Relaxed structures: YTaO4

In YTaO4, every Y atom was replaced by Sc, Ti, La or Lu. Each began in the structure of YTaO4, and the atoms and the lattice relaxed within its symmetry.

TiTaO4 (P-4m2), held on the lattice of YTaO4, spin-polarized, relaxed in PBE (VASP):
{"group": "P-4m2", "cell": {"a": 3.592, "c": 5.433}, "sites": [["O", "2g", 0, 0.5, 0.169], ["O", "2g", 0, 0.5, 0.6524], ["Ta", "1c", 0.5, 0.5, 0.5], ["Ti", "1a", 0, 0, 0]]}
